Crystal record: Y4GaSb (R-3m)

Y4GaSb was modelled from Ca4GaSb (R-3m; itself made from Mg2Pb by substitution) by replacing Ca by Y.

How was it computed?
GPAW relaxed the cell in PBEsol, with GPAW's PBE PAW data sets, plane waves to 550 eV, Gaussian smearing of 0.1 eV. That geometry also served for LAK (VASP). A copy was also relaxed with the machine-learned potential PET-MAD-S 1.6.

Computing times, on virtual CPUs of a shared server
Method | k-points | One run
PBEsol (GPAW) | 8×8×8 | 2.6 min on 8 CPUs
LAK (VASP) | 8×8×8 | not given
PET-MAD-S 1.6 | n/a | under 1 s on 1 CPU
One run is the wall time to compute the 6-atom cell from scratch, at fixed geometry with those k-points, plus any analysis of its bands, orbitals and charges, which differs between methods.

The density of states is a broadened average over interpolated bands, and can be 20% or more from the value at the Fermi level itself.

Where are the atoms?
The crystal is trigonal (R-3m). Its primitive cell in extended XYZ format, in Å:
6
Lattice="-4.9818 0 0 2.4909 -4.3143 0 2.4909 1.4381 7.9891" pbc="T T T"
Y 0 0 3.148
Y -2.491 -1.438 1.097
Y 2.491 -1.438 6.892
Y 0 -2.876 4.841
Ga 2.491 -1.438 3.995
Sb 0 0 0

What does the calculation predict?
Formation energy (eV/atom): PBEsol gives −0.502, PET-MAD-S 1.6 gives −0.595
Volume per atom (Å³): PBEsol gives 28.62, PET-MAD-S 1.6 gives 30.12
Bulk modulus (GPa): PET-MAD-S 1.6 gives 54
Density of states at E_F (states/eV per atom): PBEsol gives 0.95, LAK gives 0.76

It has no band gap in PBEsol, and the states at the Fermi level are mainly Y d.

What is known of its stability?
At 0 K, PET-MAD-S 1.6 finds no imaginary vibration in a supercell of 48 atoms.